Relaxed structures: Mg3Zn4S5Se2

In Mg3Zn4S5Se2, one Se atom in 6 (next to 4 Mg) was replaced by Br or Sb. All runs used one cell of 42 atoms, in which the atoms and the lattice relaxed.

Mg3Zn4S5Se2 (R3m), relaxed in HSE12:
{"group": "R3m", "cell": {"a": 3.949, "c": 68.285}, "sites": [["Mg", "3a", 0, 0, 0.4758], ["Mg", "3a", 0, 0, 0.7159], ["Mg", "3a", 0, 0, 0.9967], ["S", "3a", 0, 0, 0.0614], ["S", "3a", 0, 0, 0.249], ["S", "3a", 0, 0, 0.4399], ["S", "3a", 0, 0, 0.5372], ["S", "3a", 0, 0, 0.9608], ["Se", "3a", 0, 0, 0.1573], ["Se", "3a", 0, 0, 0.6784], ["Zn", "3a", 0, 0, 0.0958], ["Zn", "3a", 0, 0, 0.1934], ["Zn", "3a", 0, 0, 0.2834], ["Zn", "3a", 0, 0, 0.5717]]}

Br substituting for Se (next to 4 Mg) in Mg3Zn4S5Se2 (R3m), 1 in 6, relaxed in r2SCAN:
42
Lattice="5.9339 -3.4259 0.0005 0.0001 -6.8517 0.0002 1.9766 -1.1412 -22.8673" pbc="T T T"
Mg 5.822 -7.929 -22.501
Mg 4.066 -4.503 -22.502
Mg 1.977 -1.27 -22.502
S 1.977 -7.983 -20.11
S 5.942 -7.999 -20.11
S 3.946 -4.573 -20.11
Zn 3.963 -6.856 -19.368
Zn 1.977 -3.417 -19.368
Zn 5.926 -3.43 -19.368
S 3.955 -6.851 -17.038
S 1.977 -3.425 -17.039
S 5.932 -3.426 -17.038
Zn 1.977 -5.709 -16.315
Zn 5.933 -5.709 -16.313
Zn 3.955 -2.283 -16.314
S 1.977 -5.709 -13.973
S 5.933 -5.709 -13.972
S 3.955 -2.283 -13.972
Zn 3.954 -6.851 -13.269
Zn 1.977 -3.425 -13.269
Zn 5.933 -3.425 -13.269
Se 3.954 -6.851 -10.809
Se 1.978 -3.425 -10.809
Se 5.933 -3.426 -10.809
Mg 3.956 -9.134 -9.804
Mg 1.976 -5.709 -9.805
Mg 5.933 -5.711 -9.804
S 3.962 -9.132 -7.333
S 1.971 -5.706 -7.334
S 5.934 -5.717 -7.333
Zn 3.944 -6.845 -6.662
Zn 1.989 -3.419 -6.662
Zn 5.934 -3.439 -6.662
S 3.937 -6.841 -4.266
S 1.996 -3.415 -4.266
S 5.933 -3.447 -4.266
Mg 5.933 -7.993 -3.652
Mg 3.955 -4.568 -3.441
Mg 1.977 -1.142 -3.441
Br 5.934 -7.994 -0.82
Se 3.957 -4.568 -0.825
Se 1.979 -1.142 -0.825

Br substituting for Se (next to 4 Mg) in Mg3Zn4S5Se2 (R3m), 1 in 6, relaxed in PBEsol:
42
Lattice="5.8919 -3.4017 0.0008 0.0001 -6.8031 0.0004 1.9618 -1.1326 -22.8428" pbc="T T T"
Mg 5.786 -7.876 -22.451
Mg 4.03 -4.475 -22.452
Mg 1.963 -1.253 -22.452
S 1.963 -7.926 -20.054
S 5.9 -7.941 -20.054
S 3.918 -4.54 -20.054
Zn 3.935 -6.807 -19.328
Zn 1.963 -3.392 -19.328
Zn 5.883 -3.405 -19.328
S 3.927 -6.803 -17.009
S 1.962 -3.4 -17.01
S 5.89 -3.401 -17.009
Zn 1.963 -5.668 -16.296
Zn 5.89 -5.669 -16.294
Zn 3.926 -2.267 -16.294
S 1.962 -5.668 -13.967
S 5.89 -5.668 -13.965
S 3.926 -2.267 -13.965
Zn 3.926 -6.802 -13.27
Zn 1.962 -3.401 -13.27
Zn 5.89 -3.401 -13.27
Se 3.926 -6.802 -10.828
Se 1.964 -3.4 -10.828
Se 5.891 -3.402 -10.828
Mg 3.928 -9.069 -9.794
Mg 1.961 -5.668 -9.795
Mg 5.891 -5.67 -9.794
S 3.934 -9.067 -7.329
S 1.957 -5.665 -7.329
S 5.891 -5.677 -7.329
Zn 3.917 -6.797 -6.659
Zn 1.974 -3.395 -6.659
Zn 5.891 -3.414 -6.659
S 3.904 -6.79 -4.289
S 1.986 -3.388 -4.289
S 5.891 -3.427 -4.289
Mg 5.891 -7.937 -3.644
Mg 3.927 -4.535 -3.433
Mg 1.963 -1.133 -3.433
Br 5.893 -7.937 -0.835
Se 3.929 -4.536 -0.823
Se 1.965 -1.134 -0.824

Br substituting for Se (next to 4 Mg) in Mg3Zn4S5Se2 (R3m), 1 in 6, relaxed in HSE06:
42
Lattice="5.9586 -3.4402 -0.0002 -0.0001 -6.8806 -0.0001 1.9867 -1.147 -22.9579" pbc="T T T"
Mg 5.844 -7.961 -22.602
Mg 4.088 -4.521 -22.602
Mg 1.987 -1.28 -22.602
S 1.986 -8.019 -20.208
S 5.967 -8.032 -20.208
S 3.965 -4.592 -20.208
Zn 3.98 -6.885 -19.456
Zn 1.986 -3.432 -19.456
Zn 5.952 -3.445 -19.456
S 3.973 -6.881 -17.11
S 1.987 -3.44 -17.11
S 5.959 -3.441 -17.11
Zn 1.986 -5.734 -16.378
Zn 5.959 -5.734 -16.378
Zn 3.973 -2.294 -16.378
S 1.986 -5.734 -14.023
S 5.959 -5.734 -14.023
S 3.973 -2.294 -14.023
Zn 3.972 -6.881 -13.312
Zn 1.987 -3.44 -13.312
Zn 5.959 -3.441 -13.312
Se 3.972 -6.88 -10.838
Se 1.987 -3.44 -10.838
Se 5.959 -3.441 -10.838
Mg 3.974 -9.174 -9.839
Mg 1.985 -5.733 -9.838
Mg 5.959 -5.735 -9.839
S 3.979 -9.17 -7.369
S 1.98 -5.73 -7.368
S 5.958 -5.741 -7.369
Zn 3.961 -6.874 -6.684
Zn 5.959 -3.453 -6.684
Zn 1.998 -3.434 -6.684
S 3.955 -6.87 -4.275
S 5.959 -3.461 -4.275
S 2.004 -3.43 -4.275
Mg 5.959 -8.027 -3.667
Mg 3.973 -4.587 -3.455
Mg 1.986 -1.147 -3.455
Br 5.959 -8.027 -0.821
Se 3.972 -4.587 -0.833
Se 1.986 -1.147 -0.833

Sb substituting for Se (next to 4 Mg) in Mg3Zn4S5Se2 (R3m), 1 in 6, spin-polarized, relaxed in r2SCAN:
42
Lattice="5.898 -3.4052 -0.0008 -0.0044 -6.818 -0.0004 1.9685 -1.1365 -23.0332" pbc="T T T"
Mg 3.992 -4.49 -22.661
Mg 1.951 -1.215 -22.661
Mg 5.837 -7.917 -22.643
S 5.887 -7.946 -20.2
S 3.948 -4.536 -20.21
S 1.969 -1.153 -20.21
Zn 5.903 -10.224 -19.471
Zn 3.924 -6.813 -19.475
Zn 1.97 -3.416 -19.47
S 5.899 -10.223 -17.142
S 3.928 -6.815 -17.144
S 1.967 -3.412 -17.141
Zn 3.929 -9.088 -16.418
Zn 1.965 -5.681 -16.41
Zn 5.897 -5.679 -16.418
S 3.928 -9.088 -14.081
S 1.963 -5.68 -14.075
S 5.896 -5.678 -14.081
Zn 3.93 -6.816 -13.357
Zn 1.966 -3.407 -13.357
Zn 5.898 -3.407 -13.358
Se 3.929 -6.815 -10.912
Se 1.97 -3.407 -10.912
Se 5.9 -3.41 -10.913
Mg 3.933 -9.087 -9.885
Mg 1.96 -5.679 -9.886
Mg 5.898 -5.683 -9.885
S 3.945 -9.078 -7.436
S 1.946 -5.671 -7.435
S 5.897 -5.698 -7.436
Zn 3.901 -6.799 -6.695
Zn 1.995 -3.391 -6.694
Zn 5.899 -3.44 -6.694
S 3.882 -6.788 -4.366
S 5.9 -3.464 -4.366
S 2.017 -3.38 -4.365
Mg 5.899 -7.953 -3.714
Mg 3.934 -4.545 -3.422
Mg 1.97 -1.137 -3.422
Sb 5.9 -7.953 -0.989
Se 1.966 -7.935 -0.795
Se 3.917 -4.556 -0.795

Sb substituting for Se (next to 4 Mg) in Mg3Zn4S5Se2 (R3m), 1 in 6, spin-polarized, relaxed in PBEsol:
42
Lattice="5.8588 -3.3826 -0.0004 -0.0001 -6.7654 -0.0002 1.9541 -1.1282 -23.0078" pbc="T T T"
Mg 5.809 -7.864 -22.604
Mg 3.957 -4.481 -22.604
Mg 1.954 -1.187 -22.604
S 5.848 -7.887 -20.159
S 3.917 -4.504 -20.158
S 1.953 -1.14 -20.158
Zn 5.865 -10.145 -19.433
Zn 3.9 -6.762 -19.433
Zn 1.953 -3.389 -19.433
S 5.862 -10.147 -17.116
S 3.903 -6.764 -17.116
S 1.953 -3.386 -17.115
Zn 1.953 -5.638 -16.389
Zn 5.859 -5.638 -16.397
Zn 3.906 -2.255 -16.397
S 1.953 -5.638 -14.066
S 5.859 -5.638 -14.072
S 3.907 -2.255 -14.072
Zn 3.907 -6.766 -13.357
Zn 1.954 -3.382 -13.357
Zn 5.858 -3.384 -13.357
Se 3.904 -6.764 -10.928
Se 1.957 -3.381 -10.928
Se 5.859 -3.387 -10.928
Mg 3.911 -9.018 -9.872
Mg 1.949 -5.636 -9.873
Mg 5.86 -5.643 -9.872
S 3.925 -9.01 -7.425
S 5.86 -5.659 -7.425
S 1.935 -5.628 -7.426
Zn 3.877 -6.749 -6.694
Zn 1.983 -3.366 -6.693
Zn 5.86 -3.417 -6.694
S 3.853 -6.735 -4.38
S 2.008 -3.352 -4.38
S 5.86 -3.445 -4.38
Mg 5.86 -7.893 -3.72
Mg 3.907 -4.511 -3.414
Mg 1.954 -1.128 -3.414
Sb 5.859 -7.893 -0.999
Se 3.906 -4.51 -0.796
Se 1.953 -1.127 -0.795
